Sb6Se6TeS2 (Cm)

Sb6Se6TeS2 was built from Sb2Se2Te (R3m) by replacing 66.7% of the Te by S in an ordered pattern.

We optimised the atoms and lattice with plane-wave HSE06+D3 in VASP, keeping the symmetry. For comparison we relaxed it with r2SCAN+D3(BJ) (VASP) and the machine-learned potential MACE-MPA-0+D3(BJ).

Computing times, on virtual CPUs of a shared Intel Xeon server
Method | k-points | One run
HSE06+D3 (VASP) | 3×3×2 | 5.6 min on 16 CPUs
r2SCAN+D3(BJ) (VASP) | 5×5×3 | 6.3 min on 2 CPUs
G0W0@HSE06 (VASP) | 2×2×1 | 30 min on 16 CPUs
evGW@r2SCAN (VASP) | 2×2×1 | 32 min on 16 CPUs
MACE-MPA-0+D3(BJ) | n/a | under 1 s on 1 CPU
One run is the wall time to compute the 15-atom cell from scratch, at fixed geometry with those k-points, plus any analysis of its bands, orbitals and charges, which differs between methods. Semilocal runs correct the energies, forces and stresses of HSE06+D3 (VASP) for a coarse k-mesh, and a single run's time leaves them out.

Spin-orbit coupling is left out of the properties listed below, though the crystal holds Sb and Te. The formation energy's elemental references include the S8 molecule. HSE06+D3 (VASP): In tests on layered crystals, this functional mostly had a layer's own lattice within 1%, but put the layers 2 to 3% too far apart. The HSE06+D3 k-mesh is coarse, which can put its gap about 0.05 eV off.

data_Sb6Se6TeS2
_symmetry_space_group_name_H-M 'Cm'
_symmetry_Int_Tables_number 8
_cell_length_a 6.948
_cell_length_b 12.04
_cell_length_c 10.118
_cell_angle_alpha 90
_cell_angle_beta 103.11
_cell_angle_gamma 90
loop_
_atom_site_label
_atom_site_fract_x
_atom_site_fract_y
_atom_site_fract_z
Se1 0.3982 0 0.1617
Se2 0.3924 0.3344 0.1842
Se3 0.1782 0.3273 0.5241
Se4 0.1679 0 0.5237
Sb1 0.0065 0 0.9786
Sb2 0.4803 0.164 0.9871
Sb3 0.7998 0 0.3657
Sb4 0.2843 0.1712 0.3692
S1 0.1213 0.1586 0.8467
Te1 0.5997 0 0.8026

Property | HSE06+D3 | r2SCAN+D3(BJ) | MACE-MPA-0+D3(BJ)
Band gap (eV) | 0.72 | 0.35 | n/a
Formation energy (eV/atom) | n/a | −0.260 | −0.289
Volume per atom (Å³) | 27.48 | 27.29 | 26.37
Bulk modulus (GPa) | n/a | n/a | 33

In HSE06+D3 the gap is direct in this ordered cell. evGW@r2SCAN tends to overestimate gaps. The self-consistent evGW@r2SCAN in the program VASP gives a band gap of 0.64 eV. Rev-vdW-DF2 in the program VASP disagrees on the band gap, giving 0.04 eV.

At 0 K, MACE-MPA-0+D3(BJ) finds no imaginary vibration in a supercell of 60 atoms.